Relaxed structures: Ge

In pure Ge, every Ge atom was replaced by Ag, In or Au. Each began in the structure of Ge, and the atoms and the lattice relaxed within its symmetry.

Ge (Im-3m), unstable to distortion according to a learned potential, relaxed in SCAN+rVV10 (VASP):
{"group": "Im-3m", "cell": {"a": 3.319}, "sites": [["Ge", "2a", 0, 0, 0]]}

Ge (Im-3m), unstable to distortion according to a learned potential, relaxed in SCAN (GPAW):
{"group": "Im-3m", "cell": {"a": 3.323}, "sites": [["Ge", "2a", 0, 0, 0]]}

Ge (Im-3m), unstable to distortion according to a learned potential, relaxed in LDA (SIESTA):
{"group": "Im-3m", "cell": {"a": 3.315}, "sites": [["Ge", "2a", 0, 0, 0]]}

Ag (Im-3m), unstable to distortion according to a learned potential, relaxed in r2SCAN (VASP):
{"group": "Im-3m", "cell": {"a": 3.27}, "sites": [["Ag", "2a", 0, 0, 0]]}

Ag (Im-3m), unstable to distortion according to a learned potential, relaxed in WC (GPAW):
{"group": "Im-3m", "cell": {"a": 3.232}, "sites": [["Ag", "2a", 0, 0, 0]]}

Ag (Im-3m), unstable to distortion according to a learned potential, relaxed in SCAN+rVV10 (VASP):
{"group": "Im-3m", "cell": {"a": 3.237}, "sites": [["Ag", "2a", 0, 0, 0]]}

Ag (Im-3m), unstable to distortion according to a learned potential, relaxed in SCAN (GPAW):
{"group": "Im-3m", "cell": {"a": 3.256}, "sites": [["Ag", "2a", 0, 0, 0]]}

In (Im-3m), relaxed in r2SCAN (VASP):
{"group": "Im-3m", "cell": {"a": 3.767}, "sites": [["In", "2a", 0, 0, 0]]}

In (Im-3m), relaxed in WC (GPAW):
{"group": "Im-3m", "cell": {"a": 3.723}, "sites": [["In", "2a", 0, 0, 0]]}

In (Im-3m), relaxed in SCAN+rVV10 (VASP):
{"group": "Im-3m", "cell": {"a": 3.746}, "sites": [["In", "2a", 0, 0, 0]]}

In (Im-3m), relaxed in SCAN (GPAW):
{"group": "Im-3m", "cell": {"a": 3.739}, "sites": [["In", "2a", 0, 0, 0]]}

In (Im-3m), relaxed in LDA (SIESTA):
{"group": "Im-3m", "cell": {"a": 3.696}, "sites": [["In", "2a", 0, 0, 0]]}

Au (Im-3m), relaxed in WC (GPAW):
{"group": "Im-3m", "cell": {"a": 3.266}, "sites": [["Au", "2a", 0, 0, 0]]}

Au (Im-3m), relaxed in SCAN+rVV10 (VASP):
{"group": "Im-3m", "cell": {"a": 3.234}, "sites": [["Au", "2a", 0, 0, 0]]}

Au (Im-3m), relaxed in SCAN (GPAW):
{"group": "Im-3m", "cell": {"a": 3.266}, "sites": [["Au", "2a", 0, 0, 0]]}
